Relaxed structures: Hf4Fe

In Hf4Fe at 6 GPa, every Fe atom was replaced by Cr, Co, Ni or Ru. Each began in the structure of Hf4Fe, and the atoms and the lattice relaxed at 6 GPa within its symmetry.

Hf4Fe (I4/m), at 6 GPa, spin-polarized, relaxed in r2SCAN:
{"group": "I4/m", "cell": {"a": 7.639, "c": 3.203}, "sites": [["Fe", "2a", 0, 0, 0], ["Hf", "8h", 0.0828, 0.7285, 0.5]]}

Hf4Cr (I4/m), at 6 GPa, relaxed in r2SCAN:
{"group": "I4/m", "cell": {"a": 7.648, "c": 3.257}, "sites": [["Cr", "2a", 0, 0, 0], ["Hf", "8h", 0.0862, 0.7309, 0.5]]}

Hf4Cr (I4/m), at 6 GPa, relaxed in PBEsol:
{"group": "I4/m", "cell": {"a": 7.552, "c": 3.225}, "sites": [["Cr", "2a", 0, 0, 0], ["Hf", "8h", 0.086, 0.7288, 0.5]]}

Hf4Cr (I4/m), at 6 GPa, relaxed in HSE06:
{"group": "I4/m", "cell": {"a": 7.758, "c": 3.247}, "sites": [["Cr", "2a", 0, 0, 0], ["Hf", "8h", 0.0855, 0.7355, 0.5]]}

Hf4Co (I4/m), at 6 GPa, relaxed in r2SCAN:
{"group": "I4/m", "cell": {"a": 7.585, "c": 3.216}, "sites": [["Co", "2a", 0, 0, 0], ["Hf", "8h", 0.083, 0.7264, 0.5]]}

Hf4Co (I4/m), at 6 GPa, relaxed in PBEsol:
{"group": "I4/m", "cell": {"a": 7.515, "c": 3.182}, "sites": [["Co", "2a", 0, 0, 0], ["Hf", "8h", 0.0828, 0.725, 0.5]]}

Hf4Co (I4/m), at 6 GPa, relaxed in HSE06:
{"group": "I4/m", "cell": {"a": 7.63, "c": 3.226}, "sites": [["Co", "2a", 0, 0, 0], ["Hf", "8h", 0.0829, 0.7281, 0.5]]}

Hf4Ni (I4/m), at 6 GPa, relaxed in r2SCAN:
{"group": "I4/m", "cell": {"a": 7.651, "c": 3.185}, "sites": [["Hf", "8h", 0.0829, 0.7231, 0.5], ["Ni", "2a", 0, 0, 0]]}

Hf4Ni (I4/m), at 6 GPa, relaxed in PBEsol:
{"group": "I4/m", "cell": {"a": 7.584, "c": 3.15}, "sites": [["Hf", "8h", 0.0826, 0.7219, 0.5], ["Ni", "2a", 0, 0, 0]]}

Hf4Ni (I4/m), at 6 GPa, relaxed in HSE06:
{"group": "I4/m", "cell": {"a": 7.724, "c": 3.183}, "sites": [["Hf", "8h", 0.0826, 0.7248, 0.5], ["Ni", "2a", 0, 0, 0]]}

Hf4Ru (I4/m), at 6 GPa, relaxed in r2SCAN:
{"group": "I4/m", "cell": {"a": 7.695, "c": 3.233}, "sites": [["Hf", "8h", 0.0858, 0.722, 0.5], ["Ru", "2a", 0, 0, 0]]}

Hf4Ru (I4/m), at 6 GPa, relaxed in PBEsol:
{"group": "I4/m", "cell": {"a": 7.622, "c": 3.198}, "sites": [["Hf", "8h", 0.0863, 0.7203, 0.5], ["Ru", "2a", 0, 0, 0]]}

Hf4Ru (I4/m), at 6 GPa, relaxed in HSE06:
{"group": "I4/m", "cell": {"a": 7.743, "c": 3.236}, "sites": [["Hf", "8h", 0.0856, 0.724, 0.5], ["Ru", "2a", 0, 0, 0]]}
